Relaxed structures: V2Al

In V2Al, every Al atom was replaced by Ga, In or Sn. Each began in the structure of V2Al, and the atoms and the lattice relaxed within its symmetry.

V2Al (I4/mmm), relaxed in AM05 (VASP):
{"group": "I4/mmm", "cell": {"a": 3.09, "c": 8.678}, "sites": [["Al", "2a", 0, 0, 0], ["V", "4e", 0, 0, 0.3162]]}

V2Al (I4/mmm), relaxed in MS-PBEl (VASP):
{"group": "I4/mmm", "cell": {"a": 3.131, "c": 8.699}, "sites": [["Al", "2a", 0, 0, 0], ["V", "4e", 0, 0, 0.3168]]}

V2Al (I4/mmm), relaxed in r2SCAN+D3(BJ) (our DFT code):
{"group": "I4/mmm", "cell": {"a": 3.091, "c": 8.638}, "sites": [["Al", "2a", 0, 0, 0], ["V", "4e", 0, 0, 0.3172]]}

V2Ga (I4/mmm), relaxed in AM05 (VASP):
{"group": "I4/mmm", "cell": {"a": 3.104, "c": 8.369}, "sites": [["Ga", "2a", 0, 0, 0], ["V", "4e", 0, 0, 0.3214]]}

V2Ga (I4/mmm), relaxed in MS-PBEl (VASP):
{"group": "I4/mmm", "cell": {"a": 3.142, "c": 8.395}, "sites": [["Ga", "2a", 0, 0, 0], ["V", "4e", 0, 0, 0.3229]]}

V2Ga (I4/mmm), relaxed in r2SCAN+D3(BJ) (our DFT code):
{"group": "I4/mmm", "cell": {"a": 3.103, "c": 8.37}, "sites": [["Ga", "2a", 0, 0, 0], ["V", "4e", 0, 0, 0.3217]]}

V2Ga (I4/mmm), relaxed in HSE06 (our DFT code):
{"group": "I4/mmm", "cell": {"a": 3.101, "c": 8.501}, "sites": [["Ga", "2a", 0, 0, 0], ["V", "4e", 0, 0, 0.3177]]}

V2Ga (I4/mmm), relaxed in HSEsol (our DFT code):
{"group": "I4/mmm", "cell": {"a": 3.076, "c": 8.414}, "sites": [["Ga", "2a", 0, 0, 0], ["V", "4e", 0, 0, 0.3181]]}

V2Ga (I4/mmm), relaxed in LDA (SIESTA):
{"group": "I4/mmm", "cell": {"a": 3.084, "c": 8.308}, "sites": [["Ga", "2a", 0, 0, 0], ["V", "4e", 0, 0, 0.3214]]}

V2In (I4/mmm), relaxed in AM05 (VASP):
{"group": "I4/mmm", "cell": {"a": 3.163, "c": 9.31}, "sites": [["In", "2a", 0, 0, 0], ["V", "4e", 0, 0, 0.3072]]}

V2In (I4/mmm), relaxed in MS-PBEl (VASP):
{"group": "I4/mmm", "cell": {"a": 3.195, "c": 9.376}, "sites": [["In", "2a", 0, 0, 0], ["V", "4e", 0, 0, 0.3085]]}

V2In (I4/mmm), relaxed in r2SCAN+D3(BJ) (our DFT code):
{"group": "I4/mmm", "cell": {"a": 3.167, "c": 9.318}, "sites": [["In", "2a", 0, 0, 0], ["V", "4e", 0, 0, 0.3076]]}

V2In (I4/mmm), relaxed in HSEsol (our DFT code):
{"group": "I4/mmm", "cell": {"a": 3.133, "c": 9.34}, "sites": [["In", "2a", 0, 0, 0], ["V", "4e", 0, 0, 0.3065]]}

V2Sn (I4/mmm), relaxed in AM05 (VASP):
{"group": "I4/mmm", "cell": {"a": 3.226, "c": 8.841}, "sites": [["Sn", "2a", 0, 0, 0], ["V", "4e", 0, 0, 0.3132]]}

V2Sn (I4/mmm), relaxed in MS-PBEl (VASP):
{"group": "I4/mmm", "cell": {"a": 3.25, "c": 8.928}, "sites": [["Sn", "2a", 0, 0, 0], ["V", "4e", 0, 0, 0.3135]]}

V2Sn (I4/mmm), relaxed in r2SCAN+D3(BJ) (our DFT code):
{"group": "I4/mmm", "cell": {"a": 3.234, "c": 8.825}, "sites": [["Sn", "2a", 0, 0, 0], ["V", "4e", 0, 0, 0.3143]]}

V2Sn (I4/mmm), relaxed in HSE06 (our DFT code):
{"group": "I4/mmm", "cell": {"a": 3.225, "c": 8.899}, "sites": [["Sn", "2a", 0, 0, 0], ["V", "4e", 0, 0, 0.312]]}

V2Sn (I4/mmm), relaxed in HSEsol (our DFT code):
{"group": "I4/mmm", "cell": {"a": 3.199, "c": 8.817}, "sites": [["Sn", "2a", 0, 0, 0], ["V", "4e", 0, 0, 0.3123]]}

V2Sn (I4/mmm), relaxed in LDA (SIESTA):
{"group": "I4/mmm", "cell": {"a": 3.205, "c": 8.848}, "sites": [["Sn", "2a", 0, 0, 0], ["V", "4e", 0, 0, 0.3121]]}

V2Ga (I4/mmm), held on the lattice of V2Al, relaxed in r2SCAN (our DFT code):
{"group": "I4/mmm", "cell": {"a": 3.11, "c": 8.7}, "sites": [["Ga", "2a", 0, 0, 0], ["V", "4e", 0, 0, 0.319]]}

V2Ga (I4/mmm), held on the lattice of V2Al, relaxed in PBEsol (our DFT code):
{"group": "I4/mmm", "cell": {"a": 3.092, "c": 8.673}, "sites": [["Ga", "2a", 0, 0, 0], ["V", "4e", 0, 0, 0.3186]]}

V2Ga (I4/mmm), held on the lattice of V2Al, relaxed in AM05 (VASP):
{"group": "I4/mmm", "cell": {"a": 3.09, "c": 8.678}, "sites": [["Ga", "2a", 0, 0, 0], ["V", "4e", 0, 0, 0.3187]]}

V2Ga (I4/mmm), held on the lattice of V2Al, relaxed in MS-PBEl (VASP):
{"group": "I4/mmm", "cell": {"a": 3.131, "c": 8.7}, "sites": [["Ga", "2a", 0, 0, 0], ["V", "4e", 0, 0, 0.319]]}

V2Ga (I4/mmm), held on the lattice of V2Al, relaxed in r2SCAN+D3(BJ) (our DFT code):
{"group": "I4/mmm", "cell": {"a": 3.091, "c": 8.638}, "sites": [["Ga", "2a", 0, 0, 0], ["V", "4e", 0, 0, 0.3194]]}

V2Ga (I4/mmm), held on the lattice of V2Al, relaxed in HSE06 (our DFT code):
{"group": "I4/mmm", "cell": {"a": 3.097, "c": 8.69}, "sites": [["Ga", "2a", 0, 0, 0], ["V", "4e", 0, 0, 0.316]]}

V2Ga (I4/mmm), held on the lattice of V2Al, relaxed in HSEsol (our DFT code):
{"group": "I4/mmm", "cell": {"a": 3.073, "c": 8.642}, "sites": [["Ga", "2a", 0, 0, 0], ["V", "4e", 0, 0, 0.316]]}

V2Ga (I4/mmm), held on the lattice of V2Al, relaxed in LDA (SIESTA):
{"group": "I4/mmm", "cell": {"a": 3.07, "c": 8.627}, "sites": [["Ga", "2a", 0, 0, 0], ["V", "4e", 0, 0, 0.3185]]}
